Relaxed structures: MoCo3

In MoCo3, one Co atom in 18 was replaced by Na, Zr or Ta. All runs used one cell of 24 atoms, in which the atoms and the lattice relaxed.

Na substituting for Co in MoCo3 (P63/mmc), 1 in 18, spin-polarized, relaxed in PBEsol:
24
Lattice="2.5459 -4.3752 -4.0705 -5.0898 0 -4.0692 2.5459 4.3752 -4.0705" pbc="T T T"
Co -1.271 -0.72 -9.22
Co 1.271 -0.724 -9.229
Co 0.015 1.394 -9.153
Co -1.34 -3.682 -7.145
Mo -2.617 -1.449 -7.105
Na 0.001 -1.354 -7.123
Mo 2.62 -1.449 -7.14
Co 3.871 0.722 -7.138
Co -1.29 0.771 -7.132
Co 1.292 0.771 -7.113
Mo 0.001 2.932 -7.123
Co -2.563 2.959 -7.125
Mo -2.54 1.401 -5.154
Co 2.546 -2.937 -5.088
Co -3.868 -0.713 -5.076
Co -0.013 1.394 -5.092
Mo 2.546 1.441 -5.088
Co 1.325 3.662 -5.099
Mo -0.003 -2.974 -5.021
Co -1.268 -0.724 -5.017
Co 1.274 -0.72 -5.025
Co 0.019 -1.416 -3.05
Co -1.204 0.693 -3.03
Co 1.221 0.722 -3.038

Na substituting for Co in MoCo3 (P63/mmc), 1 in 18, spin-polarized, relaxed in r2SCAN (doubtful):
24
Lattice="2.565 -4.3937 -4.1536 -5.1136 0 -4.1433 2.565 4.3937 -4.1536" pbc="T T T"
Co 1.301 -0.754 -9.398
Co -1.266 -0.711 -9.396
Co 0.028 1.404 -9.339
Co -1.347 -3.715 -7.276
Mo 2.66 -1.452 -7.277
Na 0.01 -1.347 -7.263
Co 3.878 0.731 -7.285
Co -1.302 0.799 -7.26
Co 1.322 0.799 -7.265
Mo 0.01 2.938 -7.263
Co -2.57 2.974 -7.262
Mo -2.641 -1.452 -7.249
Co 2.566 -2.937 -5.191
Co -3.883 -0.728 -5.185
Mo -2.558 1.402 -5.24
Co -0.009 1.404 -5.186
Mo 2.566 1.443 -5.191
Co 1.337 3.666 -5.187
Mo 0.012 -2.992 -5.132
Co -1.282 -0.754 -5.127
Co 1.285 -0.711 -5.13
Co 0.024 -1.42 -3.11
Co -1.199 0.679 -3.095
Co 1.255 0.731 -3.097

Zr substituting for Co in MoCo3 (P63/mmc), 1 in 18, spin-polarized, relaxed in PBEsol:
24
Lattice="2.5578 -4.3994 -4.1055 -5.1144 0 -4.1047 2.5578 4.3994 -4.1055" pbc="T T T"
Co -1.286 -0.721 -9.287
Co 1.295 -0.735 -9.308
Co 0.021 1.408 -9.238
Co -1.328 -3.683 -7.193
Mo -2.691 -1.486 -7.152
Mo 2.692 -1.486 -7.216
Zr 0.001 -1.36 -7.184
Co 3.913 0.704 -7.167
Co -1.312 0.788 -7.218
Co 1.314 0.788 -7.15
Mo 0.001 2.94 -7.184
Co -2.562 3.001 -7.179
Mo -2.566 1.378 -5.283
Co 1.344 3.694 -5.158
Co 2.558 -2.942 -5.132
Co -3.9 -0.706 -5.105
Co -1.293 -0.735 -5.061
Co 1.287 -0.721 -5.082
Co -0.02 1.408 -5.131
Mo 2.558 1.465 -5.132
Mo 0.01 -3.021 -4.98
Co 0.005 -1.398 -3.083
Co -1.229 0.716 -3.07
Co 1.203 0.704 -3.096

Zr substituting for Co in MoCo3 (P63/mmc), 1 in 18, spin-polarized, relaxed in r2SCAN (doubtful):
24
Lattice="2.5943 -4.4184 -4.1946 -5.1447 0 -4.1673 2.5943 4.4184 -4.1946" pbc="T T T"
Co 1.333 -0.765 -9.497
Co -1.266 -0.722 -9.481
Co 0.044 1.415 -9.408
Mo 2.725 -1.478 -7.366
Co -1.334 -3.717 -7.327
Mo -2.674 -1.478 -7.283
Zr 0.026 -1.345 -7.325
Co 3.932 0.736 -7.336
Co -1.309 0.822 -7.329
Co 1.361 0.822 -7.32
Co -2.569 3.009 -7.32
Mo 0.026 2.976 -7.325
Mo -2.582 1.37 -5.344
Co 2.598 -2.95 -5.241
Co -1.282 -0.765 -5.152
Co -3.911 -0.735 -5.206
Co 1.317 -0.722 -5.168
Co 0.007 1.415 -5.242
Mo 2.598 1.451 -5.241
Co 1.368 3.684 -5.248
Mo 0.039 -3.049 -5.111
Co 0.026 -1.409 -3.134
Co -1.209 0.702 -3.128
Co 1.264 0.736 -3.146

Ta substituting for Co in MoCo3 (P63/mmc), 1 in 18, spin-polarized, relaxed in PBEsol:
24
Lattice="2.5409 -4.3975 -4.0917 -5.0845 0 -4.0934 2.5409 4.3975 -4.0917" pbc="T T T"
Co 1.256 -0.725 -9.253
Co -1.261 -0.713 -9.236
Co 0.012 1.417 -9.207
Co -1.312 -3.678 -7.169
Mo 2.625 -1.471 -7.182
Ta -0.002 -1.414 -7.161
Co -1.267 0.762 -7.19
Mo -0.002 2.945 -7.161
Co -2.54 2.992 -7.163
Mo -2.628 -1.471 -7.141
Co 3.884 0.705 -7.139
Co 1.264 0.762 -7.133
Mo -2.553 1.39 -5.254
Co 2.541 -2.947 -5.115
Co -3.873 -0.703 -5.097
Co -1.26 -0.725 -5.07
Co 1.258 -0.713 -5.087
Co -0.015 1.417 -5.116
Mo 2.541 1.464 -5.115
Co 1.329 3.694 -5.134
Mo 0.009 -3.007 -4.977
Co -0.004 -1.405 -3.068
Co -1.232 0.72 -3.062
Co 1.197 0.705 -3.09

Ta substituting for Co in MoCo3 (P63/mmc), 1 in 18, spin-polarized, relaxed in r2SCAN (doubtful):
24
Lattice="2.5613 -4.4125 -4.1518 -5.1211 0 -4.1508 2.5613 4.4125 -4.1518" pbc="T T T"
Co -1.271 -0.717 -9.371
Co 1.276 -0.733 -9.384
Co 0.014 1.427 -9.332
Co -1.328 -3.704 -7.273
Mo 2.66 -1.482 -7.28
Ta 0.001 -1.373 -7.265
Co 3.885 0.724 -7.255
Co -1.298 0.79 -7.285
Co -2.563 2.994 -7.262
Mo 0.001 2.964 -7.265
Mo -2.658 -1.482 -7.25
Co 1.3 0.79 -7.245
Mo -2.573 1.392 -5.282
Co 2.561 -2.961 -5.19
Co -3.886 -0.734 -5.175
Co 1.273 -0.717 -5.159
Co -0.012 1.427 -5.198
Mo 2.561 1.456 -5.19
Co 1.327 3.679 -5.203
Mo 0.014 -3.02 -5.096
Co -1.274 -0.733 -5.146
Co 0.004 -1.419 -3.116
Co -1.232 0.708 -3.105
Co 1.238 0.724 -3.124
